Relaxed structures: ScInGa2O6

One point defect at a time was put into ScInGa2O6: Sc vacancy; Ga-on-Sc antisite. The perfect cell has 40 atoms. Its lattice was held, and the atoms relaxed.

A neutral Sc vacancy in ScInGa2O6 (R3), 40-atom cell, spin-polarized, relaxed in PBEsol (VASP):
{"group": "R3", "cell": {"a": 10.436, "c": 13.915}, "sites": [["Ga", "3a", 0, 0, 0.1459], ["Ga", "3a", 0, 0, 0.3557], ["Ga", "9b", 0.0022, 0.4956, 0.3577], ["Ga", "9b", 0.0039, 0.5023, 0.1421], ["In", "3a", 0, 0, 0.8301], ["In", "9b", 0.0008, 0.4977, 0.8621], ["O", "9b", 0.0024, 0.661, 0.7483], ["O", "9b", 0.0089, 0.1722, 0.0827], ["O", "9b", 0.026, 0.3422, 0.5867], ["O", "9b", 0.0365, 0.8205, 0.5838], ["O", "9b", 0.1457, 0.1375, 0.2513], ["O", "9b", 0.1638, 0.4913, 0.4162], ["O", "9b", 0.1653, 0.6877, 0.5786], ["O", "9b", 0.1696, 0.4935, 0.0851], ["Sc", "9b", 0.0034, 0.5056, 0.6463]]}

A neutral Ga-on-Sc antisite in ScInGa2O6 (R3), 40-atom cell, relaxed in PBEsol (VASP):
{"group": "R3", "cell": {"a": 10.436, "c": 13.915}, "sites": [["Ga", "3a", 0, 0, 0.1447], ["Ga", "3a", 0, 0, 0.3549], ["Ga", "3a", 0, 0, 0.6464], ["Ga", "9b", 0.0033, 0.5028, 0.355], ["Ga", "9b", 0.166, 0.334, 0.4775], ["In", "3a", 0, 0, 0.8587], ["In", "9b", 0.1675, 0.8314, 0.1945], ["O", "9b", 0.0061, 0.1725, 0.0811], ["O", "9b", 0.0097, 0.6729, 0.0826], ["O", "9b", 0.0265, 0.8466, 0.5877], ["O", "9b", 0.0299, 0.3421, 0.581], ["O", "9b", 0.1457, 0.1388, 0.2497], ["O", "9b", 0.157, 0.6884, 0.582], ["O", "9b", 0.1577, 0.0027, 0.7464], ["O", "9b", 0.1643, 0.4926, 0.0815], ["Sc", "9b", 0.0004, 0.4994, 0.6461]]}
